Relaxed structures: TaC

In TaC, a fraction x of the Ta atoms was replaced by Ti. Every composition used one cell of 8 atoms with 4 of these sites, and the atoms and the lattice relaxed.

Ta3TiC4 (Pm-3m), relaxed in PBEsol (VASP):
{"group": "Pm-3m", "cell": {"a": 4.412}, "sites": [["C", "1b", 0.5, 0.5, 0.5], ["C", "3d", 0, 0, 0.5], ["Ta", "3c", 0, 0.5, 0.5], ["Ti", "1a", 0, 0, 0]]}
